Crystal record: NaAuHg (P-6m2)

The starting structure is that of NaHg2 (P6/mmm), with half of the Hg replaced by Au in one ordered arrangement.

How was it computed?
VASP relaxed the cell in PBE, with PBE PAW potentials (Na_pv, Au, Hg), a 520 eV cutoff, Gaussian smearing of 0.1 eV. A copy was also relaxed with the machine-learned potential SevenNet-0 and r2SCAN (GPAW).

Computing times, on virtual CPUs of a shared server
Method | k-points | One run
PBE (VASP) | 8×8×11 | not given
r2SCAN (GPAW) | 8×8×11 | 3 min on 2 CPUs
SevenNet-0 | n/a | under 1 s on 1 CPU
One run is the wall time to compute the 3-atom cell from scratch, at fixed geometry with those k-points, plus any analysis of its bands, orbitals and charges, which differs between methods.

The density of states is a broadened average over interpolated bands, and can be 20% or more from the value at the Fermi level itself. The Fermi velocity is from interpolated bands, which at times puts it 10 to 20% too low.

Where are the atoms?
data_NaAuHg
_symmetry_space_group_name_H-M 'P-6m2'
_symmetry_Int_Tables_number 187
_cell_length_a 4.914
_cell_length_b 4.914
_cell_length_c 3.315
_cell_angle_alpha 90
_cell_angle_beta 90
_cell_angle_gamma 120
loop_
_atom_site_label
_atom_site_fract_x
_atom_site_fract_y
_atom_site_fract_z
Na1 0 0 0
Au1 0.3333 0.6667 0.5
Hg1 0.6667 0.3333 0.5

What is known of its stability?
At 0 K, PBE finds no imaginary vibration at the zone centre, though SevenNet-0 finds it unstable, with imaginary vibration in a supercell of 48 atoms (down to 31i cm⁻¹).

What does the calculation predict?
Property | PBE | SevenNet-0 | r2SCAN
Formation energy (eV/atom) | −0.250 | −0.256 | −0.284
Volume per atom (Å³) | 23.11 | 23.20 | 22.18
Bulk modulus (GPa) | 29 | 28 | n/a
Density of states at E_F (states/eV per atom) | 0.29 | n/a | 0.29
Shear modulus (GPa) | 9 | 12 | n/a
Debye temperature from elasticity (K) | 114 | 127 | n/a
Highest phonon at Γ (cm⁻¹) | 137 | 125 | n/a
Mean Fermi velocity (10⁵ m/s) | 9.7 | n/a | 9.9

It has no band gap in PBE. PBEsol+D3(BJ) in the program Quantum ESPRESSO has no result, as it relaxes the parent to another structure. PBEsol+D3(BJ) in the program GPAW has no result, as it relaxes the parent to another structure.